Relaxed structures: AlP

In AlP, a fraction x of the Al atoms was replaced by Ga. Every composition used one cell of 8 atoms with 4 of these sites, and the atoms and the lattice relaxed.

Al3GaP4 (P-43m), relaxed in LDA (GPAW):
{"group": "P-43m", "cell": {"a": 5.437}, "sites": [["Al", "3c", 0, 0.5, 0.5], ["Ga", "1a", 0, 0, 0], ["P", "4e", 0.2508, 0.2508, 0.7492]]}

AlGa3P4 (P-43m), relaxed in LDA (GPAW):
{"group": "P-43m", "cell": {"a": 5.436}, "sites": [["Al", "1b", 0.5, 0.5, 0.5], ["Ga", "3d", 0, 0, 0.5], ["P", "4e", 0.2507, 0.2507, 0.2507]]}
